Relaxed structures: GeC3

Superlattices of GeC3 and SiC3 were built with (001) interfaces. Each has n planes of Ge and then n of Si, and n was varied. Each stands free: its atoms and lattice relaxed, so the two kinds of layer share one in-plane lattice. The two pure crystals are given unstrained, in the same structure.

SiGeC6 (P-4m2), 2 + 2 superlattice, relaxed in PBE (VASP):
{"group": "P-4m2", "cell": {"a": 2.832, "c": 16.733}, "sites": [["C", "1b", 0.5, 0.5, 0], ["C", "1c", 0.5, 0.5, 0.5], ["C", "2f", 0.5, 0.5, 0.2449], ["C", "2g", 0, 0.5, 0.0522], ["C", "2g", 0, 0.5, 0.2958], ["C", "2g", 0, 0.5, 0.5511], ["C", "2g", 0, 0.5, 0.8075], ["Ge", "2e", 0, 0, 0.3724], ["Si", "2e", 0, 0, 0.1223]]}

SiC3 (P-4m2), relaxed in PBE (VASP):
{"group": "P-4m2", "cell": {"a": 2.803, "c": 4.112}, "sites": [["C", "1c", 0.5, 0.5, 0.5], ["C", "2g", 0, 0.5, 0.712], ["Si", "1a", 0, 0, 0]]}
